LaPtBi (P63mc)

The starting structure is a calculated one from the Alexandria database (agm002218192).

How was it computed?
Structure relaxed by r2SCAN in our DFT code. Also run on that structure: the hybrid HSE06 (our DFT code) and r2SCAN+SOC (our DFT code). Relaxed separately: PBEsol (our DFT code).

Computing times, on virtual CPUs of a shared AMD EPYC server
Method | k-points | One run
r2SCAN (our DFT code) | 8×8×4 | 49 s on 1 CPU
r2SCAN (VASP) | 8×8×4 | not given
PBEsol (our DFT code) | 8×8×4 | 40 s on 1 CPU
v2-sregTM (VASP) | 8×8×4 | not given
r2SCAN+SOC (our DFT code) | 8×8×4 | 97 s on 1 CPU
HSE06 (our DFT code) | 8×8×4 | 74 s on 6 CPUs
One run is the wall time to compute the 6-atom cell from scratch, at fixed geometry with those k-points, plus any analysis of its bands, orbitals and charges, which differs between methods.

HSE06 tends to make a metal's bands too wide and its moments too large, so a GGA is often nearer to measurement. The density of states is a broadened average over interpolated bands, and can be 20% or more from the value at the Fermi level itself.

Where are the atoms?
Hexagonal, P63mc (No. 186), with a = 4.712 Å, c = 8.298 Å
La 2a (0, 0, 0.496)
Pt 2b (1/3, 2/3, 0.187)
Bi 2b (2/3, 1/3, 0.257)

What is known of its stability?
At 0 K, PBEsol finds no imaginary vibration at the zone centre.

What does the calculation predict?
Property | Method and value
Formation energy (eV/atom) | r2SCAN gives −1.088, PBEsol gives −0.954
Volume per atom (Å³) | r2SCAN gives 26.59, PBEsol gives 25.43
Bulk modulus (GPa) | PBEsol gives 84
Density of states at E_F (states/eV per atom) | r2SCAN gives 0.28, HSE06 gives 0.22, PBEsol gives 0.18, r2SCAN+SOC gives 0.22
Shear modulus (GPa) | PBEsol gives 32
Debye temperature from elasticity (K) | PBEsol gives 187
Highest phonon at Γ (cm⁻¹) | PBEsol gives 146

It has no band gap in r2SCAN. It has none in HSE06 either.

What has been measured?
A sample of this composition has been made, with a cell that fits F-43m (quoted by Xiao et al., 2010).